Relaxed structures: LiLaPtSn

In LiLaPtSn, one Pt atom in 8 was replaced by Ni or Ir. All runs used one cell of 32 atoms, in which the atoms and the lattice relaxed.

LiLaPtSn (F-43m), relaxed in r2SCAN+rVV10:
{"group": "F-43m", "cell": {"a": 6.917}, "sites": [["La", "4d", 0.25, 0.25, 0.75], ["Li", "4a", 0, 0, 0], ["Pt", "4b", 0, 0, 0.5], ["Sn", "4c", 0.25, 0.25, 0.25]]}

Ni substituting for Pt in LiLaPtSn (F-43m), 1 in 8, relaxed in r2SCAN:
{"group": "F-43m", "cell": {"a": 13.854}, "sites": [["La", "16e", 0.1246, 0.1246, 0.1246], ["La", "16e", 0.1272, 0.1272, 0.6272], ["Li", "4a", 0, 0, 0], ["Li", "4b", 0, 0, 0.5], ["Li", "24g", 0.003, 0.25, 0.25], ["Ni", "4d", 0.25, 0.25, 0.75], ["Pt", "4c", 0.25, 0.25, 0.25], ["Pt", "24f", 0, 0, 0.2512], ["Sn", "16e", 0.1245, 0.1245, 0.3755], ["Sn", "16e", 0.1265, 0.1265, 0.8735]]}

Ni substituting for Pt in LiLaPtSn (F-43m), 1 in 8, relaxed in PBEsol:
{"group": "F-43m", "cell": {"a": 13.708}, "sites": [["La", "16e", 0.1246, 0.1246, 0.1246], ["La", "16e", 0.1274, 0.1274, 0.6274], ["Li", "4a", 0, 0, 0], ["Li", "4b", 0, 0, 0.5], ["Li", "24g", 0.0033, 0.25, 0.25], ["Ni", "4d", 0.25, 0.25, 0.75], ["Pt", "4c", 0.25, 0.25, 0.25], ["Pt", "24f", 0, 0, 0.2509], ["Sn", "16e", 0.1244, 0.1244, 0.3756], ["Sn", "16e", 0.1265, 0.1265, 0.8735]]}

Ni substituting for Pt in LiLaPtSn (F-43m), 1 in 8, relaxed in r2SCAN+rVV10:
{"group": "F-43m", "cell": {"a": 13.793}, "sites": [["La", "16e", 0.1246, 0.1246, 0.1246], ["La", "16e", 0.1273, 0.1273, 0.6273], ["Li", "4a", 0, 0, 0], ["Li", "4b", 0, 0, 0.5], ["Li", "24g", 0.0031, 0.25, 0.25], ["Ni", "4d", 0.25, 0.25, 0.75], ["Pt", "4c", 0.25, 0.25, 0.25], ["Pt", "24f", 0, 0, 0.2512], ["Sn", "16e", 0.1245, 0.1245, 0.3755], ["Sn", "16e", 0.1264, 0.1264, 0.8736]]}

Ir substituting for Pt in LiLaPtSn (F-43m), 1 in 8, relaxed in r2SCAN:
{"group": "F-43m", "cell": {"a": 13.89}, "sites": [["Ir", "4d", 0.25, 0.25, 0.75], ["La", "16e", 0.1249, 0.1249, 0.1249], ["La", "16e", 0.125, 0.125, 0.625], ["Li", "4a", 0, 0, 0], ["Li", "4b", 0, 0, 0.5], ["Li", "24g", 0.0017, 0.25, 0.75], ["Pt", "4c", 0.25, 0.25, 0.25], ["Pt", "24f", 0, 0, 0.2481], ["Sn", "16e", 0.1252, 0.1252, 0.3748], ["Sn", "16e", 0.1271, 0.1271, 0.8729]]}

Ir substituting for Pt in LiLaPtSn (F-43m), 1 in 8, relaxed in PBEsol:
{"group": "F-43m", "cell": {"a": 13.746}, "sites": [["Ir", "4d", 0.25, 0.25, 0.75], ["La", "16e", 0.1249, 0.1249, 0.1249], ["La", "16e", 0.125, 0.125, 0.625], ["Li", "4a", 0, 0, 0], ["Li", "4b", 0, 0, 0.5], ["Li", "24g", 0.0016, 0.25, 0.75], ["Pt", "4c", 0.25, 0.25, 0.25], ["Pt", "24f", 0, 0, 0.2487], ["Sn", "16e", 0.1252, 0.1252, 0.3748], ["Sn", "16e", 0.1269, 0.1269, 0.8731]]}

Ir substituting for Pt in LiLaPtSn (F-43m), 1 in 8, relaxed in r2SCAN+rVV10:
{"group": "F-43m", "cell": {"a": 13.83}, "sites": [["Ir", "4d", 0.25, 0.25, 0.75], ["La", "16e", 0.1249, 0.1249, 0.1249], ["La", "16e", 0.125, 0.125, 0.625], ["Li", "4a", 0, 0, 0], ["Li", "4b", 0, 0, 0.5], ["Li", "24g", 0.0017, 0.25, 0.75], ["Pt", "4c", 0.25, 0.25, 0.25], ["Pt", "24f", 0, 0, 0.2483], ["Sn", "16e", 0.1252, 0.1252, 0.3748], ["Sn", "16e", 0.127, 0.127, 0.873]]}
